Relaxed structures: PdSe2

In PdSe2, one Se atom in 16 was replaced by S, Sb or Te. All runs used one cell of 24 atoms, in which the atoms and the lattice relaxed.

S substituting for Se in PdSe2 (Pa-3), 1 in 16, relaxed in r2SCAN (VASP):
{"group": "R3", "cell": {"a": 8.801, "c": 21.519}, "sites": [["Pd", "3a", 0, 0, 0.0003], ["Pd", "3a", 0, 0, 0.5002], ["Pd", "9b", 0.006, 0.5024, 0.9995], ["Pd", "9b", 0.1667, 0.8329, 0.8338], ["S", "3a", 0, 0, 0.3027], ["Se", "3a", 0, 0, 0.1988], ["Se", "3a", 0, 0, 0.6934], ["Se", "3a", 0, 0, 0.8042], ["Se", "9b", 0.019, 0.2598, 0.065], ["Se", "9b", 0.0191, 0.2597, 0.5651], ["Se", "9b", 0.0921, 0.6847, 0.6019], ["Se", "9b", 0.093, 0.6853, 0.1016]]}

Sb substituting for Se in PdSe2 (Pa-3), 1 in 16, relaxed in r2SCAN (VASP):
{"group": "R3", "cell": {"a": 8.85, "c": 21.676}, "sites": [["Pd", "3a", 0, 0, 0.0002], ["Pd", "3a", 0, 0, 0.4998], ["Pd", "9b", 0.0017, 0.5005, 0.5], ["Pd", "9b", 0.1672, 0.8302, 0.3335], ["Sb", "3a", 0, 0, 0.3079], ["Se", "3a", 0, 0, 0.1877], ["Se", "3a", 0, 0, 0.6971], ["Se", "3a", 0, 0, 0.8072], ["Se", "9b", 0.0174, 0.2594, 0.5649], ["Se", "9b", 0.0185, 0.2606, 0.0644], ["Se", "9b", 0.0929, 0.6867, 0.1019], ["Se", "9b", 0.0931, 0.6866, 0.6019]]}

Sb substituting for Se in PdSe2 (Pa-3), 1 in 16, relaxed in PBE (GPAW):
{"group": "R3", "cell": {"a": 8.903, "c": 21.749}, "sites": [["Pd", "3a", 0, 0, 0.0005], ["Pd", "3a", 0, 0, 0.4997], ["Pd", "9b", 0.0018, 0.5006, 0.5001], ["Pd", "9b", 0.1676, 0.8296, 0.3336], ["Sb", "3a", 0, 0, 0.3081], ["Se", "3a", 0, 0, 0.187], ["Se", "3a", 0, 0, 0.6964], ["Se", "3a", 0, 0, 0.8079], ["Se", "9b", 0.015, 0.2582, 0.5646], ["Se", "9b", 0.0164, 0.2597, 0.0641], ["Se", "9b", 0.092, 0.6846, 0.1022], ["Se", "9b", 0.0922, 0.6845, 0.6023]]}

Te substituting for Se in PdSe2 (Pa-3), 1 in 16, relaxed in r2SCAN (VASP):
{"group": "R3", "cell": {"a": 8.866, "c": 21.708}, "sites": [["Pd", "3a", 0, 0, 0.4999], ["Pd", "3a", 0, 0, 0.9998], ["Pd", "9b", 0.0014, 0.5003, 0.4997], ["Pd", "9b", 0.1692, 0.8294, 0.3335], ["Se", "3a", 0, 0, 0.1896], ["Se", "3a", 0, 0, 0.6961], ["Se", "3a", 0, 0, 0.8066], ["Se", "9b", 0.0188, 0.2589, 0.065], ["Se", "9b", 0.0194, 0.2596, 0.5644], ["Se", "9b", 0.0927, 0.6871, 0.1025], ["Se", "9b", 0.0946, 0.6871, 0.6016], ["Te", "3a", 0, 0, 0.3082]]}
